Crystal record: Sn2HfSiO8 (R3m)

Sn2HfSiO8 was modelled from Sn2GeSiO8 (R3m; itself made from SiO2 by substitution) by replacing Ge by Hf.

Method
We optimised the atoms and lattice with plane-wave r2SCAN in VASP, keeping the symmetry. We then ran the hybrid HSE06@PBE (GPAW) on the result. For comparison we relaxed it with PBEsol (GPAW).

Computing times, on virtual CPUs of a shared Intel Xeon server
Method | k-points | One run
r2SCAN (VASP) | 5×5×5 | not given
r2SCAN (GPAW) | 5×5×5 | 51 min on 8 CPUs
PBEsol (GPAW) | 5×5×5 | 6.1 min on 8 CPUs
LAK (VASP) | 5×5×5 | not given
HSE06@PBE (GPAW) | 3×3×3 | 9 min on 6 CPUs
One run is the wall time to compute the 12-atom cell from scratch, at fixed geometry with those k-points, plus any analysis of its bands, orbitals and charges, which differs between methods.

A machine-learned potential finds that this structure, once disturbed, distorts and gains at least 50 meV per atom.

Structure
data_Sn2HfSiO8
_symmetry_space_group_name_H-M 'R3m'
_symmetry_Int_Tables_number 160
_cell_length_a 5.93
_cell_length_b 5.93
_cell_length_c 30.159
_cell_angle_alpha 90
_cell_angle_beta 90
_cell_angle_gamma 120
loop_
_atom_site_label
_atom_site_fract_x
_atom_site_fract_y
_atom_site_fract_z
O1 0 0 0.3068
O2 0.3644 0.1822 0.2255
O3 0 0 0.8219
O4 0.0017 0.5009 0.0654
Si1 0 0 0.8755
Hf1 0 0 0.3714
Sn1 0 0 0.2433
Sn2 0 0 0.7587

Properties
Property | Method and value
Band gap (eV) | r2SCAN gives 3.55, HSE06@PBE gives 4.72, PBEsol gives 2.85
Formation energy (eV/atom) | r2SCAN gives −2.289, PBEsol gives −2.075
Volume per atom (Å³) | r2SCAN gives 25.51, PBEsol gives 25.72
Harmonic-mean electron mass (m_e) | r2SCAN gives 0.702
Harmonic-mean hole mass (m_e) | r2SCAN gives 3.16

In r2SCAN the gap is direct; the valence edge is mainly O p; the conduction edge is mainly Sn s and O s.

Stability
At 0 K, the machine-learned potential PET-MAD-S 1.6 finds it unstable, with imaginary vibration at the zone centre (down to 155i cm⁻¹).